Relaxed structures: Cu2MnSiSe4

Biaxial strain was applied to Cu2MnSiSe4 in the (001) plane. Positive strain is tensile. Indices refer to the conventional cell of the ordered crystal (I-42m). The atoms and the rest of the lattice relaxed, so that the only stress is the imposed one.

Cu2MnSiSe4 (I-42m), -0.8% biaxial strain in the (001) plane, spin-polarized, relaxed in HSE06:
{"group": "I-42m", "cell": {"a": 5.634, "c": 11.087}, "sites": [["Cu", "4d", 0, 0.5, 0.25], ["Mn", "2a", 0, 0, 0], ["Se", "8i", 0.2287, 0.2287, 0.6254], ["Si", "2b", 0, 0, 0.5]]}

Cu2MnSiSe4 (I-42m), -0.8% biaxial strain in the (001) plane, spin-polarized, relaxed in PBEsol:
{"group": "I-42m", "cell": {"a": 5.535, "c": 10.91}, "sites": [["Cu", "4d", 0, 0.5, 0.25], ["Mn", "2a", 0, 0, 0], ["Se", "8i", 0.2355, 0.2355, 0.6273], ["Si", "2b", 0, 0, 0.5]]}

Cu2MnSiSe4 (I-42m), -0.8% biaxial strain in the (001) plane, spin-polarized, relaxed in r2SCAN:
{"group": "I-42m", "cell": {"a": 5.595, "c": 11.001}, "sites": [["Cu", "4d", 0, 0.5, 0.25], ["Mn", "2a", 0, 0, 0], ["Se", "8i", 0.2314, 0.2314, 0.6268], ["Si", "2b", 0, 0, 0.5]]}

Cu2MnSiSe4 (I-42m), -0.8% biaxial strain in the (001) plane, spin-polarized, relaxed in r2SCAN+rVV10:
{"group": "I-42m", "cell": {"a": 5.573, "c": 10.942}, "sites": [["Cu", "4d", 0, 0.5, 0.25], ["Mn", "2a", 0, 0, 0], ["Se", "8i", 0.2319, 0.2319, 0.6271], ["Si", "2b", 0, 0, 0.5]]}

Cu2MnSiSe4 (I-42m), +0.8% biaxial strain in the (001) plane, spin-polarized, relaxed in HSE06:
{"group": "I-42m", "cell": {"a": 5.725, "c": 10.863}, "sites": [["Cu", "4d", 0, 0.5, 0.25], ["Mn", "2a", 0, 0, 0], ["Se", "8i", 0.2279, 0.2279, 0.6259], ["Si", "2b", 0, 0, 0.5]]}

Cu2MnSiSe4 (I-42m), +0.8% biaxial strain in the (001) plane, spin-polarized, relaxed in PBEsol:
{"group": "I-42m", "cell": {"a": 5.624, "c": 10.681}, "sites": [["Cu", "4d", 0, 0.5, 0.25], ["Mn", "2a", 0, 0, 0], ["Se", "8i", 0.2348, 0.2348, 0.6278], ["Si", "2b", 0, 0, 0.5]]}

Cu2MnSiSe4 (I-42m), +0.8% biaxial strain in the (001) plane, spin-polarized, relaxed in r2SCAN:
{"group": "I-42m", "cell": {"a": 5.685, "c": 10.778}, "sites": [["Cu", "4d", 0, 0.5, 0.25], ["Mn", "2a", 0, 0, 0], ["Se", "8i", 0.2306, 0.2306, 0.6272], ["Si", "2b", 0, 0, 0.5]]}

Cu2MnSiSe4 (I-42m), +0.8% biaxial strain in the (001) plane, spin-polarized, relaxed in r2SCAN+rVV10:
{"group": "I-42m", "cell": {"a": 5.663, "c": 10.711}, "sites": [["Cu", "4d", 0, 0.5, 0.25], ["Mn", "2a", 0, 0, 0], ["Se", "8i", 0.2311, 0.2311, 0.6275], ["Si", "2b", 0, 0, 0.5]]}

Cu2MnSiSe4 (I-42m), +1.6% biaxial strain in the (001) plane, spin-polarized, relaxed in HSE06:
{"group": "I-42m", "cell": {"a": 5.77, "c": 10.751}, "sites": [["Cu", "4d", 0, 0.5, 0.25], ["Mn", "2a", 0, 0, 0], ["Se", "8i", 0.2274, 0.2274, 0.6261], ["Si", "2b", 0, 0, 0.5]]}

Cu2MnSiSe4 (I-42m), +1.6% biaxial strain in the (001) plane, spin-polarized, relaxed in PBEsol:
{"group": "I-42m", "cell": {"a": 5.669, "c": 10.566}, "sites": [["Cu", "4d", 0, 0.5, 0.25], ["Mn", "2a", 0, 0, 0], ["Se", "8i", 0.2344, 0.2344, 0.628], ["Si", "2b", 0, 0, 0.5]]}

Cu2MnSiSe4 (I-42m), +1.6% biaxial strain in the (001) plane, spin-polarized, relaxed in r2SCAN:
{"group": "I-42m", "cell": {"a": 5.73, "c": 10.666}, "sites": [["Cu", "4d", 0, 0.5, 0.25], ["Mn", "2a", 0, 0, 0], ["Se", "8i", 0.2302, 0.2302, 0.6275], ["Si", "2b", 0, 0, 0.5]]}

Cu2MnSiSe4 (I-42m), +1.6% biaxial strain in the (001) plane, spin-polarized, relaxed in r2SCAN+rVV10:
{"group": "I-42m", "cell": {"a": 5.708, "c": 10.595}, "sites": [["Cu", "4d", 0, 0.5, 0.25], ["Mn", "2a", 0, 0, 0], ["Se", "8i", 0.2308, 0.2308, 0.6278], ["Si", "2b", 0, 0, 0.5]]}

Cu2MnSiSe4 (I-42m), +1.6% biaxial strain in the (001) plane, other dimensions held, spin-polarized, relaxed in HSE06:
{"group": "I-42m", "cell": {"a": 5.77, "c": 10.978}, "sites": [["Cu", "4d", 0, 0.5, 0.25], ["Mn", "2a", 0, 0, 0], ["Se", "8i", 0.2271, 0.2271, 0.6253], ["Si", "2b", 0, 0, 0.5]]}

Cu2MnSiSe4 (I-42m), +1.6% biaxial strain in the (001) plane, other dimensions held, spin-polarized, relaxed in PBEsol:
{"group": "I-42m", "cell": {"a": 5.669, "c": 10.796}, "sites": [["Cu", "4d", 0, 0.5, 0.25], ["Mn", "2a", 0, 0, 0], ["Se", "8i", 0.2341, 0.2341, 0.6276], ["Si", "2b", 0, 0, 0.5]]}

Cu2MnSiSe4 (I-42m), +1.6% biaxial strain in the (001) plane, other dimensions held, spin-polarized, relaxed in r2SCAN:
{"group": "I-42m", "cell": {"a": 5.73, "c": 10.89}, "sites": [["Cu", "4d", 0, 0.5, 0.25], ["Mn", "2a", 0, 0, 0], ["Se", "8i", 0.2299, 0.2299, 0.6269], ["Si", "2b", 0, 0, 0.5]]}

Cu2MnSiSe4 (I-42m), +1.6% biaxial strain in the (001) plane, other dimensions held, spin-polarized, relaxed in r2SCAN+rVV10:
{"group": "I-42m", "cell": {"a": 5.708, "c": 10.826}, "sites": [["Cu", "4d", 0, 0.5, 0.25], ["Mn", "2a", 0, 0, 0], ["Se", "8i", 0.2305, 0.2305, 0.6273], ["Si", "2b", 0, 0, 0.5]]}
